Relaxed structures: In4Ga3AlN8

One point defect at a time was put into In4Ga3AlN8: In-on-Ga antisite (site 3 of 3); In vacancy (site 2 of 4); In interstitial. The perfect cell has 48 atoms. Its lattice was held, and the atoms relaxed.

A neutral In-on-Ga antisite (site 3 of 3) in In4Ga3AlN8 (P3m1), 48-atom cell, relaxed in r2SCAN (VASP):
{"group": "P31m", "cell": {"a": 5.808, "c": 21.965}, "sites": [["Al", "1a", 0, 0, 0.7438], ["Al", "2b", "1/3", "2/3", 0.7457], ["Ga", "2b", "1/3", "2/3", 0.5154], ["Ga", "3c", 0, 0.6601, 0.6325], ["Ga", "3c", 0, 0.6676, 0.8573], ["In", "1a", 0, 0, 0.2545], ["In", "1a", 0, 0, 0.5165], ["In", "1a", 0, 0, 0.983], ["In", "2b", "1/3", "2/3", 0.2524], ["In", "2b", "1/3", "2/3", 0.9829], ["In", "3c", 0, 0.6616, 0.3879], ["In", "3c", 0, 0.6678, 0.1181], ["N", "1a", 0, 0, 0.1563], ["N", "1a", 0, 0, 0.4199], ["N", "1a", 0, 0, 0.6577], ["N", "1a", 0, 0, 0.8841], ["N", "2b", "1/3", "2/3", 0.1549], ["N", "2b", "1/3", "2/3", 0.4271], ["N", "2b", "1/3", "2/3", 0.6606], ["N", "2b", "1/3", "2/3", 0.8837], ["N", "3c", 0, 0.6412, 0.5443], ["N", "3c", 0, 0.6641, 0.2903], ["N", "3c", 0, 0.6667, 0.0204], ["N", "3c", 0, 0.6677, 0.7687]]}

A neutral In-on-Ga antisite (site 3 of 3) in In4Ga3AlN8 (P3m1), 48-atom cell, relaxed in PBEsol (VASP):
{"group": "P31m", "cell": {"a": 5.793, "c": 21.929}, "sites": [["Al", "1a", 0, 0, 0.7442], ["Al", "2b", "1/3", "2/3", 0.746], ["Ga", "2b", "1/3", "2/3", 0.5156], ["Ga", "3c", 0, 0.6604, 0.6327], ["Ga", "3c", 0, 0.6676, 0.8575], ["In", "1a", 0, 0, 0.2542], ["In", "1a", 0, 0, 0.5164], ["In", "1a", 0, 0, 0.9829], ["In", "2b", "1/3", "2/3", 0.2521], ["In", "2b", "1/3", "2/3", 0.9828], ["In", "3c", 0, 0.6613, 0.3878], ["In", "3c", 0, 0.6679, 0.1179], ["N", "1a", 0, 0, 0.1563], ["N", "1a", 0, 0, 0.4199], ["N", "1a", 0, 0, 0.6575], ["N", "1a", 0, 0, 0.8841], ["N", "2b", "1/3", "2/3", 0.1548], ["N", "2b", "1/3", "2/3", 0.4273], ["N", "2b", "1/3", "2/3", 0.6604], ["N", "2b", "1/3", "2/3", 0.8837], ["N", "3c", 0, 0.6414, 0.5444], ["N", "3c", 0, 0.6641, 0.2903], ["N", "3c", 0, 0.6667, 0.0203], ["N", "3c", 0, 0.6677, 0.7689]]}

A neutral In vacancy (site 2 of 4) in In4Ga3AlN8 (P3m1), 48-atom cell, spin-polarized, relaxed in r2SCAN (VASP):
{"group": "P31m", "cell": {"a": 5.808, "c": 21.965}, "sites": [["Al", "3c", 0, 0.3332, 0.7447], ["Ga", "1a", 0, 0, 0.6322], ["Ga", "1a", 0, 0, 0.8569], ["Ga", "2b", "1/3", "2/3", 0.6322], ["Ga", "2b", "1/3", "2/3", 0.8569], ["Ga", "3c", 0, 0.3314, 0.5172], ["In", "1a", 0, 0, 0.1184], ["In", "2b", "1/3", "2/3", 0.1181], ["In", "2b", "1/3", "2/3", 0.3847], ["In", "3c", 0, 0.3252, 0.2536], ["In", "3c", 0, 0.3332, 0.9827], ["N", "1a", 0, 0, 0.02], ["N", "1a", 0, 0, 0.2924], ["N", "1a", 0, 0, 0.5428], ["N", "1a", 0, 0, 0.7679], ["N", "2b", "1/3", "2/3", 0.0198], ["N", "2b", "1/3", "2/3", 0.2893], ["N", "2b", "1/3", "2/3", 0.5434], ["N", "2b", "1/3", "2/3", 0.7678], ["N", "3c", 0, 0.333, 0.6588], ["N", "3c", 0, 0.3333, 0.883], ["N", "3c", 0, 0.334, 0.1551], ["N", "3c", 0, 0.3547, 0.4298]]}

A neutral In vacancy (site 2 of 4) in In4Ga3AlN8 (P3m1), 48-atom cell, spin-polarized, relaxed in PBEsol (VASP):
{"group": "P31m", "cell": {"a": 5.793, "c": 21.929}, "sites": [["Al", "3c", 0, 0.3334, 0.7446], ["Ga", "1a", 0, 0, 0.6316], ["Ga", "1a", 0, 0, 0.857], ["Ga", "2b", "1/3", "2/3", 0.6315], ["Ga", "2b", "1/3", "2/3", 0.8571], ["Ga", "3c", 0, 0.3311, 0.516], ["In", "1a", 0, 0, 0.1189], ["In", "2b", "1/3", "2/3", 0.1179], ["In", "2b", "1/3", "2/3", 0.3866], ["In", "3c", 0, 0.3278, 0.254], ["In", "3c", 0, 0.3328, 0.9828], ["N", "1a", 0, 0, 0.0207], ["N", "1a", 0, 0, 0.2907], ["N", "1a", 0, 0, 0.5427], ["N", "1a", 0, 0, 0.7682], ["N", "2b", "1/3", "2/3", 0.02], ["N", "2b", "1/3", "2/3", 0.2902], ["N", "2b", "1/3", "2/3", 0.5428], ["N", "2b", "1/3", "2/3", 0.7682], ["N", "3c", 0, 0.3332, 0.8834], ["N", "3c", 0, 0.3333, 0.6585], ["N", "3c", 0, 0.3347, 0.1555], ["N", "3c", 0, 0.3494, 0.4291]]}

A neutral In interstitial in In4Ga3AlN8 (P3m1), 48-atom cell, spin-polarized, relaxed in r2SCAN (VASP) (doubtful: the cell, or its vacuum, may be too small for this result):
49
Lattice="5.03 2.9041 0 0 -5.8081 0 0 0 -21.9652" pbc="T T T"
In 3.285 -3.772 -21.641
In 1.684 -0.841 -21.619
Ga 0.577 -3.479 -19.856
N 2.64 -3.629 -19.534
N 2.157 -0.788 -19.509
N 0.025 -4.959 -18.87
In 5.025 1.584 -18.8
Ga 3.197 -2.017 -18.607
Ga 1.968 0.742 -18.474
N 0.002 -1.889 -16.66
N 3.272 -1.974 -16.649
N 1.785 0.919 -16.588
Al 5.026 -0.988 -16.265
Al 1.682 -1.003 -16.084
Al 3.374 1.933 -16.088
N 0.004 -3.871 -14.373
N 3.367 -3.862 -14.248
N 1.678 -0.97 -14.246
Ga 1.669 -4.827 -13.738
Ga 0.004 -1.951 -13.728
Ga 3.374 -1.922 -13.725
N 1.669 -4.817 -11.811
N 0 -1.928 -11.803
N 3.362 -1.913 -11.801
Ga 0.002 -3.854 -11.25
Ga 3.351 -3.853 -11.262
Ga 1.676 -0.946 -11.263
N 5.026 -0.939 -9.353
N 3.346 -3.841 -9.349
N 1.671 -0.934 -9.349
In 1.665 -4.805 -8.576
In 3.354 -1.9 -8.583
In 5.024 0.992 -8.586
N 1.63 -4.759 -6.45
N 3.361 -1.855 -6.458
N 5.01 1.004 -6.463
In 3.336 -3.806 -5.72
In 1.656 -0.906 -5.721
In 5.008 -0.897 -5.59
N 3.324 -3.775 -3.609
N 1.642 -0.88 -3.611
N 4.993 -0.859 -3.427
In 1.698 -4.779 -2.788
In 3.263 -1.874 -2.771
In 4.997 1.145 -2.75
N 1.73 -4.798 -0.668
N 3.22 -1.895 -0.639
N 5 1.229 -0.61
In 4.971 -0.858 -0.268

A neutral In interstitial in In4Ga3AlN8 (P3m1), 48-atom cell, spin-polarized, relaxed in PBEsol (VASP) (doubtful):
49
Lattice="5.0173 2.8967 0 0 -5.7935 0 0 0 -21.9291" pbc="T T T"
In 3.274 -3.763 -21.605
In 1.669 -0.837 -21.581
Ga 0.571 -3.444 -19.833
N 2.624 -3.607 -19.521
N 2.134 -0.785 -19.48
N 0.024 -4.908 -18.827
In 5.002 1.603 -18.758
Ga 3.18 -2.006 -18.584
Ga 1.978 0.75 -18.453
N 3.266 -1.975 -16.631
N 0.009 -1.89 -16.636
N 1.785 0.912 -16.57
Al 0.002 -3.89 -16.258
Al 1.682 -1.004 -16.061
Al 3.37 1.924 -16.065
N 0.008 -3.867 -14.353
N 1.679 -0.971 -14.217
N 3.361 1.937 -14.219
Ga 1.667 -4.819 -13.713
Ga 0.008 -1.952 -13.706
Ga 3.37 -1.921 -13.701
N 1.668 -4.811 -11.789
N 0.003 -1.93 -11.783
N 3.357 -1.913 -11.78
Ga 0.004 -3.85 -11.231
Ga 3.347 -3.85 -11.244
Ga 1.674 -0.951 -11.245
N 3.34 -3.836 -9.334
N 1.669 -0.937 -9.334
N 5.016 -0.94 -9.337
In 1.663 -4.797 -8.558
In 3.347 -1.9 -8.564
In 5.013 0.985 -8.565
N 1.627 -4.749 -6.439
N 3.354 -1.853 -6.446
N 4.998 0.999 -6.447
In 3.328 -3.799 -5.706
In 1.654 -0.905 -5.709
In 4.997 -0.898 -5.576
N 3.312 -3.767 -3.6
N 1.641 -0.877 -3.603
N 4.98 -0.859 -3.42
In 1.692 -4.769 -2.776
In 3.254 -1.871 -2.76
In 4.985 1.141 -2.749
N 1.712 -4.781 -0.659
N 3.204 -1.888 -0.632
N 4.983 1.235 -0.615
In 4.948 -0.845 -0.273
